Relaxed structures: GaAl3O6

One point defect at a time was put into GaAl3O6: Al vacancy (site 1 of 2); Al vacancy (site 2 of 2). The perfect cell has 40 atoms. Its lattice was held, and the atoms relaxed.

A neutral Al vacancy (site 1 of 2) in GaAl3O6 (R-3), 40-atom cell, spin-polarized, relaxed in PBE (VASP):
{"group": "R-3", "cell": {"a": 9.857, "c": 13.692}, "sites": [["Al", "6c", 0, 0, 0.3307], ["Al", "9d", 0, 0.5, 0.5], ["Al", "18f", 0.0044, 0.5036, 0.6934], ["Ga", "3a", 0, 0, 0], ["Ga", "9e", 0, 0.5, 0], ["O", "18f", 0.0011, 0.163, 0.4053], ["O", "18f", 0.0043, 0.3504, 0.5862], ["O", "18f", 0.0173, 0.8345, 0.925], ["O", "18f", 0.0204, 0.1813, 0.7367]]}

A neutral Al vacancy (site 2 of 2) in GaAl3O6 (R-3), 40-atom cell, spin-polarized, relaxed in PBE (VASP):
{"group": "R3", "cell": {"a": 9.857, "c": 13.692}, "sites": [["Al", "3a", 0, 0, 0.3147], ["Al", "3a", 0, 0, 0.5113], ["Al", "9b", 0.0002, 0.499, 0.3057], ["Al", "9b", 0.1648, 0.8251, 0.8346], ["Al", "9b", 0.1672, 0.3359, 0.0269], ["Ga", "3a", 0, 0, 0.9909], ["Ga", "9b", 0.1683, 0.8275, 0.3336], ["O", "9b", 0.0004, 0.3535, 0.5908], ["O", "9b", 0.001, 0.1518, 0.4115], ["O", "9b", 0.0025, 0.84, 0.5853], ["O", "9b", 0.0144, 0.8319, 0.9227], ["O", "9b", 0.0168, 0.6808, 0.7431], ["O", "9b", 0.0244, 0.2067, 0.7392], ["O", "9b", 0.1672, 0.6811, 0.927], ["O", "9b", 0.1684, 0.489, 0.7432]]}
